Computed properties of Ag4Pd2InSb (Immm)

Ag4Pd2InSb was modelled from Au6InSb (I4/mmm) by replacing Au by Ag, then replacing 33.3% of the Ag by Pd in an ordered pattern.

We optimised the atoms and lattice with plane-wave r2SCAN in our DFT code, keeping the symmetry. For comparison we relaxed it with the hybrid HSE06 (our DFT code), PBEsol (our DFT code) and the machine-learned potential PET-OMAD-S.

Computing times, on virtual CPUs of a shared AMD EPYC server
Method | k-points | One run
r2SCAN (our DFT code) | 7×7×7 | 94 s on 1 CPU
r2SCAN (VASP) | 7×7×7 | not given
PBEsol (our DFT code) | 7×7×7 | 46 s on 1 CPU
r2SCAN+SOC (our DFT code) | 7×7×7 | 5.7 min on 6 CPUs
MS-PBEl (VASP) | 7×7×7 | not given
HSE06 (our DFT code) | 6×6×6 | 61 s on 6 CPUs
PET-OMAD-S | n/a | under 1 s on 1 CPU
One run is the wall time to compute the 8-atom cell from scratch, at fixed geometry with those k-points, plus any analysis of its bands, orbitals and charges, which differs between methods.

A machine-learned potential finds that this structure, once disturbed, distorts and gains at least 6 meV per atom. HSE06 tends to make a metal's bands too wide and its moments too large, so a GGA is often nearer to measurement. The density of states is a broadened average over interpolated bands, and can be 20% or more from the value at the Fermi level itself.

The crystal is orthorhombic (Immm). Its primitive cell in JSON:
{"lattice_angstrom": [[-4.858, 0.0, 0.0], [0.0, 4.8747, 0.0], [2.429, -2.4373, -6.1055]], "species": ["In", "Sb", "Ag", "Ag", "Ag", "Ag", "Pd", "Pd"], "fractional": [[0.0, 0.0, 0.0], [0.5, 0.5, 0.0], [0.7523, 0.7523, 0.5047], [0.2477, 0.2477, 0.4953], [0.8631, 0.3631, 0.7262], [0.1369, 0.6369, 0.2738], [0.3806, 0.8806, 0.7611], [0.6194, 0.1194, 0.2389]]}

Property | Method and value
Formation energy (eV/atom) | r2SCAN gives −0.114, HSE06 gives −0.193, PBEsol gives −0.125, PET-OMAD-S gives −0.122
Volume per atom (Å³) | r2SCAN gives 18.07, HSE06 gives 18.23, PBEsol gives 17.50, PET-OMAD-S gives 17.44
Density of states within 0.4 eV of E_F (states/eV per atom) | r2SCAN gives 0.36, HSE06 gives 0.32, PBEsol gives 0.37

It has no band gap in r2SCAN. It has none in HSE06 either.

At 0 K, PBEsol finds almost no stiffness against one strain.